HfW2VSi4 (Pm)

This crystal was built from HfW2TiSi4 (Pm; itself made from TiSi by substitution) by replacing Ti by V.

Our DFT code relaxed the cell in r2SCAN, with our DFT code's soft PAW datasets, plane waves to 500 eV, Gaussian smearing of 0.1 eV. A copy was also relaxed with PBEsol (our DFT code) and the machine-learned potential PET-OMat-S.

Computing times, on virtual CPUs of a shared Intel Xeon (Granite Rapids) server
Method | k-points | One run
r2SCAN (our DFT code) | 5×8×3 | 2 min on 16 CPUs
r2SCAN (VASP) | 5×8×3 | not given
PBEsol (our DFT code) | 5×8×3 | 2.4 min on 8 CPUs
PET-OMat-S | n/a | under 1 s on 1 CPU
One run is the wall time to compute the 16-atom cell from scratch, at fixed geometry with those k-points, plus any analysis of its bands, orbitals and charges, which differs between methods.

r2SCAN tends to overstate a metal's moments. Bulk HfW2VSi4 was computed with parallel spins. At its relaxed geometry under PBEsol, one antiparallel start ends within 15 meV per magnetic atom, so the true order is left open. That test may not hold for r2SCAN, which finds much larger moments.

The crystal is monoclinic (Pm). Its primitive cell in extended XYZ format, in Å:
16
Lattice="-5.9943 0 -0.0065 0 4.0362 0 -0.013 0 -9.6835" pbc="T T T"
Si -2.756 0 -5.685
Si -3.253 2.018 -8.961
Si -0.311 2.018 -7.986
Si -5.721 0 -6.617
Si -2.736 0 -0.66
Si -3.237 2.018 -4.231
Si -0.264 2.018 -3.03
Si -5.715 0 -1.592
V -1.064 2.018 -5.569
V -1.056 2.018 -0.625
Hf -1.971 0 -3.093
Hf -4.965 0 -4.176
W -1.922 0 -7.984
W -4.102 2.018 -6.638
W -4.933 0 -8.973
W -4.053 2.018 -1.7

Property | Method and value
Formation energy (eV/atom) | r2SCAN gives −0.246, PBEsol gives −0.316, PET-OMat-S gives −0.258
Spin moment per atom (μB) | r2SCAN gives 0.14, PBEsol gives 0.07
Volume per atom (Å³) | r2SCAN gives 14.64, PBEsol gives 14.45, PET-OMat-S gives 14.77
Bulk modulus (GPa) | PET-OMat-S gives 187

It has no band gap in r2SCAN, and the states at the Fermi level are mainly W d and V d.

At 0 K, PET-OMat-S finds it unstable, with imaginary vibration in a supercell of 64 atoms (down to 45i cm⁻¹).